Relaxed structures: MgZnTe2

In MgZnTe2, one Zn atom in 7 was replaced by Li, Al or In. All runs used one cell of 28 atoms, in which the atoms and the lattice relaxed.

Li substituting for Zn in MgZnTe2 (R3m), 1 in 7, relaxed in PBEsol (VASP):
{"group": "R3", "cell": {"a": 11.642, "c": 21.967}, "sites": [["Li", "3a", 0, 0, 0.0009], ["Mg", "3a", 0, 0, 0.4986], ["Mg", "9b", 0.0485, 0.8067, 0.1649], ["Mg", "9b", 0.1446, 0.4318, 0.4981], ["Te", "3a", 0, 0, 0.371], ["Te", "3a", 0, 0, 0.8791], ["Te", "9b", 0.0492, 0.8036, 0.039], ["Te", "9b", 0.0501, 0.8118, 0.5477], ["Te", "9b", 0.1392, 0.4284, 0.3707], ["Te", "9b", 0.1436, 0.4294, 0.8795], ["Zn", "9b", 0.0432, 0.806, 0.6676], ["Zn", "9b", 0.1449, 0.4286, 0.9994]]}

Al substituting for Zn in MgZnTe2 (R3m), 1 in 7, spin-polarized, relaxed in PBEsol (VASP):
{"group": "R3", "cell": {"a": 11.781, "c": 21.715}, "sites": [["Al", "3a", 0, 0, 0.9946], ["Mg", "3a", 0, 0, 0.5011], ["Mg", "9b", 0.0483, 0.2394, 0.1668], ["Mg", "9b", 0.1426, 0.7147, 0.5007], ["Te", "3a", 0, 0, 0.1191], ["Te", "3a", 0, 0, 0.6295], ["Te", "9b", 0.0442, 0.2359, 0.2954], ["Te", "9b", 0.0476, 0.2377, 0.7884], ["Te", "9b", 0.1364, 0.7175, 0.6298], ["Te", "9b", 0.143, 0.7138, 0.1211], ["Zn", "9b", 0.0417, 0.2336, 0.6667], ["Zn", "9b", 0.1437, 0.7102, 0.9997]]}

In substituting for Zn in MgZnTe2 (R3m), 1 in 7, spin-polarized, relaxed in PBEsol (VASP):
{"group": "R3", "cell": {"a": 11.819, "c": 21.842}, "sites": [["In", "3a", 0, 0, 0.9942], ["Mg", "3a", 0, 0, 0.5011], ["Mg", "9b", 0.0485, 0.2415, 0.168], ["Mg", "9b", 0.1398, 0.7155, 0.4992], ["Te", "3a", 0, 0, 0.128], ["Te", "3a", 0, 0, 0.6296], ["Te", "9b", 0.0417, 0.2366, 0.296], ["Te", "9b", 0.0475, 0.237, 0.7889], ["Te", "9b", 0.1226, 0.7214, 0.6266], ["Te", "9b", 0.1456, 0.7157, 0.1198], ["Zn", "9b", 0.0403, 0.2312, 0.668], ["Zn", "9b", 0.1435, 0.7067, 0.9993]]}
